Computed properties of GeBiSbSe4 (Cm)

This crystal was modelled from GeBiSbTe4 (Cm; itself made from GeSb2Te4 by substitution) by replacing Te by Se.

VASP relaxed the cell in rev-vdW-DF2, with PBE PAW potentials (Ge_d, Se, Sb, Bi_d), a 500 eV cutoff, Gaussian smearing of 0.02 eV. That geometry also served for the hybrid PBE0@PBE (GPAW).

Computing times, on virtual CPUs of a shared server
Method | k-points | One run
rev-vdW-DF2 (VASP) | 5×3×5 | not given
r2SCAN (VASP) | 5×3×5 | not given
PBE0@PBE (GPAW) | 3×2×3 | 8.8 min on 6 CPUs
One run is the wall time to compute the 14-atom cell from scratch, at fixed geometry with those k-points, plus any analysis of its bands, orbitals and charges, which differs between methods.

The PBE0@PBE k-mesh misses a band edge, which was reached by a step of 0.25 eV along the rev-vdW-DF2 bands. Spin-orbit coupling is left out of the properties listed below, though the crystal holds Bi. In rev-vdW-DF2, the valence edge lies off the points of symmetry and was only roughly located, which at times puts the hole mass 10% or more off.

The crystal is monoclinic, Cm (No. 8), with a = 26.199 Å, b = 4.063 Å, c = 7.040 Å, β = 95.1°. Its sites are Ge 2a (0.8509, 0, 0.286), 2a (0.3517, 0, 0.783); Sb 2a (0.4926, 0, 0.495), 2a (0.1470, 0, 0.717); Se 2a (0.3015, 0, 0.436), 2a (0.2047, 0, 0.061), 2a (0.0667, 0, 0.361), 2a (0.4333, 0, 0.150), 2a (0.8036, 0, 0.934), 2a (0.7053, 0, 0.575), 2a (0.5692, 0, 0.851), 2a (0.9331, 0, 0.639); Bi 2a (0.6416, 0, 0.213), 2a (0.9988, 0, 0.000). Ge has 6 Se at 2.66 to 3.21 Å; Bi has 6 Se at 2.88 to 3.07 Å; Sb has 6 Se at 2.74 to 3.13 Å.

Band gap (eV): rev-vdW-DF2 gives 0.31, PBE0@PBE gives 0.75
Formation energy (eV/atom): rev-vdW-DF2 gives −0.290
Volume per atom (Å³): rev-vdW-DF2 gives 26.66
Harmonic-mean hole mass (m_e): rev-vdW-DF2 gives 0.20

In rev-vdW-DF2 the gap is nearly direct; the valence edge is mainly Se p.